Relaxed structures: Ba3Mg4Zn4

One point defect at a time was put into Ba3Mg4Zn4: Zn vacancy; Mg-on-Zn antisite. The perfect cell has 33 atoms. Its lattice was held, and the atoms relaxed.

A neutral Zn vacancy in Ba3Mg4Zn4 (I-42m), 33-atom cell, relaxed in r2SCAN:
32
Lattice="0 8.6288 0 8.6288 0 0 4.3144 4.3144 -12.9432" pbc="T T T"
Ba 8.96 8.298 -12.837
Mg 5.451 11.806 -11.908
Mg 11.884 5.373 -11.741
Zn 6.114 5.852 -11.288
Zn 11.406 11.143 -11.288
Zn 6.995 10.263 -10.366
Mg 7.448 7.588 -9.68
Mg 9.67 9.809 -9.68
Ba 8.95 4.489 -8.763
Ba 4.14 8.307 -8.763
Ba 4.672 3.957 -8.608
Mg 7.371 9.886 -7.592
Mg 9.572 7.685 -7.274
Zn 6.903 7.015 -6.975
Zn 10.243 10.354 -6.975
Zn 2.714 5.914 -6.196
Zn 5.95 2.679 -5.801
Mg 3.141 3.285 -5.413
Mg 5.344 5.488 -5.413
Ba 8.615 4.695 -4.405
Ba 3.934 8.643 -4.405
Ba 8.219 9.038 -4.233
Mg 5.461 3.167 -3.169
Mg 3.242 5.387 -3.081
Zn 2.595 2.747 -2.659
Zn 5.882 6.033 -2.659
Zn 1.567 7.062 -1.856
Zn 6.927 1.702 -1.388
Mg 1.177 1.075 -1.11
Mg 7.554 7.452 -1.11
Ba 0.382 4.293 -0.093
Ba 4.336 8.247 -0.093

A neutral Zn vacancy in Ba3Mg4Zn4 (I-42m), 33-atom cell, relaxed in PBEsol:
32
Lattice="0 8.5238 0 8.5238 0 0 4.2619 4.2619 -12.7867" pbc="T T T"
Ba 8.715 8.333 -12.755
Mg 5.37 11.677 -11.757
Mg 11.63 5.418 -11.484
Zn 5.939 5.828 -11.14
Zn 11.22 11.108 -11.14
Zn 6.944 10.104 -10.27
Mg 7.45 7.412 -9.604
Mg 9.636 9.598 -9.604
Ba 8.908 4.345 -8.624
Ba 4.179 8.139 -8.624
Ba 4.654 3.87 -8.493
Mg 7.325 9.722 -7.518
Mg 9.519 7.528 -7.184
Zn 6.887 6.865 -6.92
Zn 10.183 10.16 -6.92
Zn 2.712 5.811 -6.094
Zn 5.913 2.611 -5.736
Mg 3.112 3.207 -5.358
Mg 5.317 5.411 -5.358
Ba 8.516 4.611 -4.342
Ba 3.913 8.531 -4.342
Ba 8.143 8.905 -4.195
Mg 5.396 3.128 -3.125
Mg 3.17 5.354 -3.092
Zn 2.551 2.718 -2.634
Zn 5.806 5.973 -2.634
Zn 1.526 6.998 -1.815
Zn 6.812 1.712 -1.347
Mg 1.101 1.121 -1.086
Mg 7.403 7.423 -1.086
Ba 0.244 4.291 -0.08
Ba 4.232 8.28 -0.08

A neutral Mg-on-Zn antisite in Ba3Mg4Zn4 (I-42m), 33-atom cell, relaxed in r2SCAN:
33
Lattice="0 8.6288 0 8.6288 0 0 4.3144 4.3144 -12.9432" pbc="T T T"
Ba 4.49 8.462 -12.882
Ba 8.796 12.768 -12.882
Mg 12.076 5.181 -11.955
Mg 5.573 11.685 -11.926
Zn 6.187 5.768 -11.338
Zn 11.489 11.071 -11.338
Mg 10.368 6.89 -10.339
Zn 6.966 10.292 -10.22
Mg 7.382 7.557 -9.725
Mg 9.701 9.876 -9.725
Ba 4.376 4.252 -8.701
Ba 8.484 4.38 -8.408
Ba 4.248 8.773 -8.408
Mg 7.448 9.809 -7.546
Mg 9.642 7.616 -7.364
Zn 6.906 7.109 -6.93
Zn 10.149 10.352 -6.93
Zn 2.692 5.937 -6.116
Zn 5.94 2.689 -5.931
Mg 3.154 3.23 -5.48
Mg 5.399 5.475 -5.48
Ba 8.618 4.631 -4.254
Ba 3.998 8.64 -4.254
Ba 8.285 8.972 -4.282
Mg 3.253 5.376 -3.27
Mg 5.46 3.169 -3.223
Zn 2.567 2.765 -2.714
Zn 5.864 6.062 -2.714
Zn 1.718 6.91 -1.743
Zn 6.956 1.672 -1.513
Mg 1.277 0.993 -1.191
Mg 7.635 7.352 -1.191
Ba 4.308 4.32 -0.061

A neutral Mg-on-Zn antisite in Ba3Mg4Zn4 (I-42m), 33-atom cell, relaxed in PBEsol:
33
Lattice="0 8.5238 0 8.5238 0 0 4.2619 4.2619 -12.7867" pbc="T T T"
Ba 4.44 8.342 -12.734
Ba 8.706 12.607 -12.734
Mg 11.938 5.11 -11.782
Mg 5.523 11.525 -11.803
Zn 6.139 5.674 -11.205
Zn 11.373 10.908 -11.205
Mg 10.235 6.813 -10.215
Zn 6.867 10.181 -10.074
Mg 7.265 7.472 -9.608
Mg 9.575 9.783 -9.608
Ba 4.343 4.18 -8.596
Ba 8.377 4.345 -8.301
Ba 4.179 8.671 -8.301
Mg 7.336 9.711 -7.439
Mg 9.516 7.531 -7.262
Zn 6.81 7.045 -6.844
Zn 10.003 10.238 -6.844
Zn 2.663 5.861 -6.063
Zn 5.86 2.664 -5.839
Mg 3.113 3.182 -5.422
Mg 5.342 5.411 -5.422
Ba 8.511 4.567 -4.21
Ba 3.957 8.537 -4.21
Ba 8.193 8.854 -4.228
Mg 3.204 5.32 -3.251
Mg 5.403 3.121 -3.152
Zn 2.532 2.742 -2.687
Zn 5.782 5.992 -2.687
Zn 1.7 6.824 -1.738
Zn 6.894 1.629 -1.488
Mg 1.279 0.982 -1.184
Mg 7.542 7.245 -1.184
Ba 4.234 4.29 -0.055
